Relaxed structures: AlBN2

In AlBN2, every B atom was replaced by Ga or In. Each began in the structure of AlBN2, and the atoms and the lattice relaxed within its symmetry.

AlBN2 (P3m1), relaxed in LAK (VASP):
{"group": "P3m1", "cell": {"a": 2.87, "c": 4.658}, "sites": [["Al", "1a", 0, 0, 0.5041], ["B", "1b", "1/3", "2/3", 0.9823], ["N", "1a", 0, 0, 0.0987], ["N", "1b", "1/3", "2/3", 0.655]]}

AlGaN2 (P3m1), relaxed in LAK (VASP):
{"group": "P3m1", "cell": {"a": 3.167, "c": 5.124}, "sites": [["Al", "1a", 0, 0, 0.4997], ["Ga", "1b", "1/3", "2/3", 0.9992], ["N", "1a", 0, 0, 0.1295], ["N", "1b", "1/3", "2/3", 0.6115]]}
